Relaxed structures: Ti2ZnN

In Ti2ZnN, one Zn atom in 8 was replaced by Li or Si. All runs used one cell of 32 atoms, in which the atoms and the lattice relaxed.

Li substituting for Zn in Ti2ZnN (P63/mmc), 1 in 8, relaxed in r2SCAN:
{"group": "P-6m2", "cell": {"a": 5.996, "c": 13.435}, "sites": [["Li", "1a", 0, 0, 0], ["N", "2h", "1/3", "2/3", 0.2525], ["N", "6n", 0.3343, 0.1671, 0.2517], ["Ti", "2g", 0, 0, 0.3357], ["Ti", "2i", "2/3", "1/3", 0.1647], ["Ti", "6n", 0.1672, 0.3344, 0.1686], ["Ti", "6n", 0.5006, 0.0012, 0.3357], ["Zn", "1f", "2/3", "1/3", 0.5], ["Zn", "3j", 0.0103, 0.5052, 0], ["Zn", "3k", 0.166, 0.332, 0.5]]}

Li substituting for Zn in Ti2ZnN (P63/mmc), 1 in 8, relaxed in PBEsol:
{"group": "P-6m2", "cell": {"a": 5.959, "c": 13.344}, "sites": [["Li", "1a", 0, 0, 0], ["N", "2h", "1/3", "2/3", 0.2528], ["N", "6n", 0.3343, 0.1672, 0.2515], ["Ti", "2g", 0, 0, 0.3351], ["Ti", "2i", "2/3", "1/3", 0.1649], ["Ti", "6n", 0.1679, 0.3357, 0.1688], ["Ti", "6n", 0.5007, 0.0013, 0.3356], ["Zn", "1f", "2/3", "1/3", 0.5], ["Zn", "3j", 0.0102, 0.5051, 0], ["Zn", "3k", 0.1655, 0.3311, 0.5]]}

Li substituting for Zn in Ti2ZnN (P63/mmc), 1 in 8, relaxed in HSEsol:
{"group": "P-6m2", "cell": {"a": 5.935, "c": 13.354}, "sites": [["Li", "1a", 0, 0, 0], ["N", "2h", "1/3", "2/3", 0.2519], ["N", "6n", 0.3341, 0.167, 0.2517], ["Ti", "2g", 0, 0, 0.3345], ["Ti", "2i", "2/3", "1/3", 0.1666], ["Ti", "6n", 0.167, 0.334, 0.1693], ["Ti", "6n", 0.5004, 0.0007, 0.3344], ["Zn", "1f", "2/3", "1/3", 0.5], ["Zn", "3j", 0.0073, 0.5036, 0], ["Zn", "3k", 0.1658, 0.3316, 0.5]]}

Li substituting for Zn in Ti2ZnN (P63/mmc), 1 in 8, relaxed in HSE06:
{"group": "P-6m2", "cell": {"a": 5.979, "c": 13.49}, "sites": [["Li", "1a", 0, 0, 0], ["N", "2h", "1/3", "2/3", 0.2516], ["N", "6n", 0.3339, 0.167, 0.2517], ["Ti", "2g", 0, 0, 0.3342], ["Ti", "2i", "2/3", "1/3", 0.1672], ["Ti", "6n", 0.1666, 0.3332, 0.1696], ["Ti", "6n", 0.5003, 0.0007, 0.3339], ["Zn", "1f", "2/3", "1/3", 0.5], ["Zn", "3j", 0.0048, 0.5024, 0], ["Zn", "3k", 0.166, 0.332, 0.5]]}

Si substituting for Zn in Ti2ZnN (P63/mmc), 1 in 8, relaxed in r2SCAN:
{"group": "P-6m2", "cell": {"a": 6.001, "c": 13.229}, "sites": [["N", "2h", "1/3", "2/3", 0.248], ["N", "6n", 0.3318, 0.1659, 0.2488], ["Si", "1a", 0, 0, 0], ["Ti", "2g", 0, 0, 0.3339], ["Ti", "2i", "2/3", "1/3", 0.1659], ["Ti", "6n", 0.0009, 0.5004, 0.3336], ["Ti", "6n", 0.1666, 0.3331, 0.1612], ["Zn", "1f", "2/3", "1/3", 0.5], ["Zn", "3j", 0.5033, 0.0066, 0], ["Zn", "3k", 0.1671, 0.3342, 0.5]]}

Si substituting for Zn in Ti2ZnN (P63/mmc), 1 in 8, relaxed in PBEsol:
{"group": "P-6m2", "cell": {"a": 5.963, "c": 13.142}, "sites": [["N", "2h", "1/3", "2/3", 0.248], ["N", "6n", 0.3319, 0.166, 0.2488], ["Si", "1a", 0, 0, 0], ["Ti", "2g", 0, 0, 0.3339], ["Ti", "2i", "2/3", "1/3", 0.1658], ["Ti", "6n", 0.0009, 0.5004, 0.3335], ["Ti", "6n", 0.1663, 0.3327, 0.1617], ["Zn", "1f", "2/3", "1/3", 0.5], ["Zn", "3j", 0.5024, 0.0049, 0], ["Zn", "3k", 0.1671, 0.3342, 0.5]]}

Si substituting for Zn in Ti2ZnN (P63/mmc), 1 in 8, relaxed in HSEsol:
{"group": "P-6m2", "cell": {"a": 5.941, "c": 13.126}, "sites": [["N", "2h", "1/3", "2/3", 0.2477], ["N", "6n", 0.3319, 0.166, 0.2486], ["Si", "1a", 0, 0, 0], ["Ti", "2g", 0, 0, 0.3324], ["Ti", "2i", "2/3", "1/3", 0.1667], ["Ti", "6n", 0.0009, 0.5004, 0.3324], ["Ti", "6n", 0.1665, 0.333, 0.1619], ["Zn", "1f", "2/3", "1/3", 0.5], ["Zn", "3j", 0.5025, 0.0051, 0], ["Zn", "3k", 0.167, 0.3339, 0.5]]}

Si substituting for Zn in Ti2ZnN (P63/mmc), 1 in 8, relaxed in HSE06:
{"group": "P-6m2", "cell": {"a": 5.986, "c": 13.247}, "sites": [["N", "2h", "1/3", "2/3", 0.2475], ["N", "6n", 0.3319, 0.1659, 0.2484], ["Si", "1a", 0, 0, 0], ["Ti", "2g", 0, 0, 0.3317], ["Ti", "2i", "2/3", "1/3", 0.1671], ["Ti", "6n", 0.0009, 0.5005, 0.3318], ["Ti", "6n", 0.1665, 0.3331, 0.162], ["Zn", "1f", "2/3", "1/3", 0.5], ["Zn", "3j", 0.5028, 0.0056, 0], ["Zn", "3k", 0.167, 0.3339, 0.5]]}
